Relaxed structures: Y2O3

Films of Y2O3 with (0001) faces were cut to different thicknesses. Each has the bulk's composition, and bare surfaces. The in-plane lattice was held at the bulk's, and all atoms relaxed.

Y2O3 (R-3c), relaxed in PBE (GPAW):
{"group": "R-3c", "cell": {"a": 5.792, "c": 15.155}, "sites": [["O", "18e", 0, 0.2933, 0.75], ["Y", "12c", 0, 0, 0.142]]}

The (0001) surface of Y2O3 (R-3c), 5.1 Å film, relaxed in PBE (GPAW):
10
Lattice="5.7917 0 0 -2.8958 5.0157 0 0 0 17.3105" pbc="T T F"
Y 0 3.344 6.786
O 1.915 0.026 7.435
O 4.811 1.645 7.435
O 1.961 3.344 7.435
Y 0 0 8.655
Y 2.896 1.672 8.655
O 3.876 0.027 9.875
O 0.981 1.645 9.875
O 3.831 3.344 9.875
Y 0 3.344 10.524

The (0001) surface of Y2O3 (R-3c), 7.6 Å film, relaxed in PBE (GPAW):
15
Lattice="5.7917 0 0 -2.8958 5.0157 0 0 0 19.8417" pbc="T T F"
Y 0 3.344 6.961
O 1.961 0.116 7.409
O 4.711 1.64 7.409
O 2.016 3.259 7.409
Y 0 0 8.355
Y 2.896 1.672 8.812
O 4.021 0 9.921
O 0.885 1.534 9.921
O -2.01 3.482 9.921
Y 0 3.344 11.03
Y 0 0 11.486
O -0.88 1.756 12.433
O 1.815 3.376 12.433
O -0.935 4.9 12.433
Y 2.896 1.672 12.881

The (0001) surface of Y2O3 (R-3c), 10.1 Å film, relaxed in PBE (GPAW):
20
Lattice="5.7917 0 0 -2.8958 5.0157 0 0 0 22.373" pbc="T T F"
Y 0 3.344 6.84
O 1.989 0.092 7.409
O 4.718 1.676 7.409
O 1.981 3.248 7.409
Y 0 0 8.347
Y 2.896 1.672 8.844
O 4.06 0.003 9.9
O 0.868 1.498 9.9
O 3.759 3.515 9.9
Y 0 3.344 10.819
Y 0 0 11.554
O -0.868 1.846 12.473
O 1.732 3.341 12.473
O -0.863 4.845 12.473
Y 2.896 1.672 13.529
Y 0 3.344 14.026
O 3.811 0.096 14.964
O 1.074 1.668 14.964
O 3.803 3.252 14.964
Y 0 0 15.533
